Trigonal Pb3Mg3SSe5 from first principles

This crystal was built from Pb3Sn3SSe5 (P3m1; itself made from PbSe by substitution) by replacing Sn by Mg.

How was it computed?
HSE06: hybrid DFT (VASP), gave the structure
r2SCAN: meta-GGA DFT (VASP), relaxed for itself
PET-OMat-S: machine-learned potential, relaxed for itself

Computing times, on virtual CPUs of a shared Intel Xeon server
Method | k-points | One run
HSE06 (VASP) | 4×4×1 | 5.6 min on 6 CPUs
r2SCAN (VASP) | 7×7×1 | 5 min on 1 CPU
TPSS (VASP) | 7×7×1 | 21 min on 1 CPU
M06-SX (VASP) | 4×4×1 | 4.2 min on 6 CPUs
PET-OMat-S | n/a | under 1 s on 1 CPU
One run is the wall time to compute the 12-atom cell from scratch, at fixed geometry with those k-points, plus any analysis of its bands, orbitals and charges, which differs between methods. Semilocal runs correct the energies, forces and stresses of HSE06 (VASP) for a coarse k-mesh, and a single run's time leaves them out.

Spin-orbit coupling is left out of the properties listed below, though the crystal holds Pb. The formation energy's elemental references include the S8 molecule. The HSE06 k-mesh is coarse, which can put its gap about 0.05 eV off.

Where are the atoms?
Trigonal, P3m1 (No. 156), with a = 4.064 Å, c = 20.357 Å
S 1c (2/3, 1/3, 0.6017)
Se 1c (2/3, 1/3, 0.0806), 1a (0, 0, 0.2704), 1b (1/3, 2/3, 0.4155), 1a (0, 0, 0.7436), 1b (1/3, 2/3, 0.8911)
Mg 1c (2/3, 1/3, 0.3418), 1b (1/3, 2/3, 0.6671), 1c (2/3, 1/3, 0.8178)
Pb 1a (0, 0, 0.9862), 1b (1/3, 2/3, 0.1733), 1a (0, 0, 0.5109)

What does the calculation predict?
Property | HSE06 | r2SCAN | PET-OMat-S
Band gap (eV) | 0.97 | 0.79 | n/a
Formation energy (eV/atom) | −0.960 | −1.032 | −0.870
Volume per atom (Å³) | 24.27 | 24.38 | 24.80
Bulk modulus (GPa) | n/a | n/a | 53
Harmonic-mean electron mass (m_e) | 0.360 | 0.387 | n/a
Harmonic-mean hole mass (m_e) | 0.26 | 0.28 | n/a

In HSE06 the gap is indirect; the conduction edge is mainly Pb p and Se p. PBEsol in the program VASP disagrees on the band gap, giving 0.44 eV. LMBJ in the program VASP has no result, as it failed a test of convergence.

What is known of its stability?
At 0 K, PET-OMat-S finds no imaginary vibration in a supercell of 48 atoms.